Relaxed structures: Al3NP2

In Al3NP2, every Al atom was replaced by Ga or In. Each began in the structure of Al3NP2, and the atoms and the lattice relaxed within its symmetry.

Al3NP2 (C222), relaxed in r2SCAN:
{"group": "C222", "cell": {"a": 5.095, "b": 15.195, "c": 5.111}, "sites": [["Al", "4k", 0.25, 0.25, 0.6932], ["Al", "8l", 0.2159, 0.4039, 0.2734], ["N", "4h", 0, 0.3271, 0.5], ["P", "2b", 0, 0.5, 0], ["P", "2d", 0, 0, 0.5], ["P", "4g", 0, 0.1733, 0]]}

Al3NP2 (C222), relaxed in HSE06:
{"group": "C222", "cell": {"a": 5.09, "b": 15.174, "c": 5.107}, "sites": [["Al", "4k", 0.25, 0.25, 0.6924], ["Al", "8l", 0.2156, 0.4038, 0.2736], ["N", "4h", 0, 0.327, 0.5], ["P", "2b", 0, 0.5, 0], ["P", "2d", 0, 0, 0.5], ["P", "4g", 0, 0.1735, 0]]}

Ga3NP2 (C222), relaxed in r2SCAN:
{"group": "C222", "cell": {"a": 5.148, "b": 15.344, "c": 5.136}, "sites": [["Ga", "4k", 0.25, 0.25, 0.7012], ["Ga", "8l", 0.2227, 0.4064, 0.2683], ["N", "4h", 0, 0.3287, 0.5], ["P", "2b", 0, 0.5, 0], ["P", "2d", 0, 0, 0.5], ["P", "4g", 0, 0.1725, 0]]}

Ga3NP2 (C222), relaxed in PBEsol:
{"group": "C222", "cell": {"a": 5.139, "b": 15.306, "c": 5.13}, "sites": [["Ga", "4k", 0.25, 0.25, 0.7004], ["Ga", "8l", 0.2222, 0.4062, 0.2685], ["N", "4h", 0, 0.3287, 0.5], ["P", "2b", 0, 0.5, 0], ["P", "2d", 0, 0, 0.5], ["P", "4g", 0, 0.1727, 0]]}

Ga3NP2 (C222), relaxed in HSE06:
{"group": "C222", "cell": {"a": 5.151, "b": 15.358, "c": 5.147}, "sites": [["Ga", "4k", 0.25, 0.25, 0.7003], ["Ga", "8l", 0.222, 0.4061, 0.2689], ["N", "4h", 0, 0.3286, 0.5], ["P", "2b", 0, 0.5, 0], ["P", "2d", 0, 0, 0.5], ["P", "4g", 0, 0.1727, 0]]}

In3NP2 (C222), relaxed in r2SCAN:
{"group": "C222", "cell": {"a": 5.613, "b": 16.72, "c": 5.606}, "sites": [["In", "4k", 0.25, 0.25, 0.702], ["In", "8l", 0.2248, 0.4067, 0.2673], ["N", "4h", 0, 0.329, 0.5], ["P", "2b", 0, 0.5, 0], ["P", "2d", 0, 0, 0.5], ["P", "4g", 0, 0.173, 0]]}

In3NP2 (C222), relaxed in PBEsol:
{"group": "C222", "cell": {"a": 5.59, "b": 16.642, "c": 5.586}, "sites": [["In", "4k", 0.25, 0.25, 0.7017], ["In", "8l", 0.2247, 0.4066, 0.2673], ["N", "4h", 0, 0.329, 0.5], ["P", "2b", 0, 0.5, 0], ["P", "2d", 0, 0, 0.5], ["P", "4g", 0, 0.1731, 0]]}

In3NP2 (C222), relaxed in HSE06:
{"group": "C222", "cell": {"a": 5.612, "b": 16.659, "c": 5.59}, "sites": [["In", "4k", 0.25, 0.25, 0.7027], ["In", "8l", 0.2245, 0.4067, 0.2671], ["N", "4h", 0, 0.3288, 0.5], ["P", "2b", 0, 0.5, 0], ["P", "2d", 0, 0, 0.5], ["P", "4g", 0, 0.1729, 0]]}

Ga3NP2 (C222), held on the lattice of Al3NP2, relaxed in r2SCAN:
{"group": "C222", "cell": {"a": 5.095, "b": 15.195, "c": 5.111}, "sites": [["Ga", "4k", 0.25, 0.25, 0.7009], ["Ga", "8l", 0.2225, 0.4063, 0.2684], ["N", "4h", 0, 0.3287, 0.5], ["P", "2b", 0, 0.5, 0], ["P", "2d", 0, 0, 0.5], ["P", "4g", 0, 0.1726, 0]]}

Ga3NP2 (C222), held on the lattice of Al3NP2, relaxed in PBEsol:
{"group": "C222", "cell": {"a": 5.093, "b": 15.166, "c": 5.107}, "sites": [["Ga", "4k", 0.25, 0.25, 0.7], ["Ga", "8l", 0.222, 0.4061, 0.2686], ["N", "4h", 0, 0.3286, 0.5], ["P", "2b", 0, 0.5, 0], ["P", "2d", 0, 0, 0.5], ["P", "4g", 0, 0.1728, 0]]}

Ga3NP2 (C222), held on the lattice of Al3NP2, relaxed in HSE06:
{"group": "C222", "cell": {"a": 5.09, "b": 15.174, "c": 5.107}, "sites": [["Ga", "4k", 0.25, 0.25, 0.6997], ["Ga", "8l", 0.2218, 0.406, 0.269], ["N", "4h", 0, 0.3285, 0.5], ["P", "2b", 0, 0.5, 0], ["P", "2d", 0, 0, 0.5], ["P", "4g", 0, 0.1728, 0]]}
